Relaxed structures: TiSiO4

In TiSiO4, every Ti atom was replaced by Zr, Sn or Hf. Each began in the structure of TiSiO4, and the atoms and the lattice relaxed within its symmetry.

SnSiO4 (Cmmm), held on the lattice of TiSiO4, relaxed in PBE (VASP):
{"group": "Cmmm", "cell": {"a": 6.296, "b": 6.36, "c": 2.805}, "sites": [["O", "4h", 0.2226, 0.5, 0.5], ["O", "4i", 0, 0.1781, 0], ["Si", "2d", 0, 0, 0.5], ["Sn", "2b", 0, 0.5, 0]]}
